Crystal record: CuAl2B6 (R-3m)

CuAl2B6 was modelled from FeAl2B6 (R-3m; itself made from AlB2 by substitution) by replacing Fe by Ru, then replacing Ru by Cu.

The geometry is from PBE (VASP, 520 eV cutoff) under symmetry constraints. Values from the machine-learned potential MACE-MPA-0 follow a separate relaxation.

Computing times, on virtual CPUs of a shared Intel Xeon (Granite Rapids) server
Method | k-points | One run
PBE (VASP) | 8×8×8 | not given
r2SCAN (our DFT code) | 8×8×8 | 34 s on 1 CPU
MACE-MPA-0 | n/a | under 1 s on 1 CPU
One run is the wall time to compute the 9-atom cell from scratch, at fixed geometry with those k-points, plus any analysis of its bands, orbitals and charges, which differs between methods.

The density of states is a broadened average over interpolated bands, and can be 20% or more from the value at the Fermi level itself.

The crystal is trigonal, R-3m (No. 166, hexagonal axes), with a = 5.223 Å, c = 9.781 Å. Its sites are B 18f (0, 0.3331, 0); Al 6c (0, 0, 0.169); Cu 3b (0, 0, 1/2).

At 0 K, PBE in our DFT code finds no imaginary vibration at the zone centre. In PBE it is unstable against its elements.

Property | Method and value
Formation energy (eV/atom) | PBE gives 0.046, MACE-MPA-0 gives 0.078
Volume per atom (Å³) | PBE gives 8.56, MACE-MPA-0 gives 8.34
Bulk modulus (GPa) | MACE-MPA-0 gives 189
Density of states at E_F (states/eV per atom) | PBE gives 0.16
Highest phonon at Γ (cm⁻¹) | MACE-MPA-0 gives 626

It has no band gap in PBE.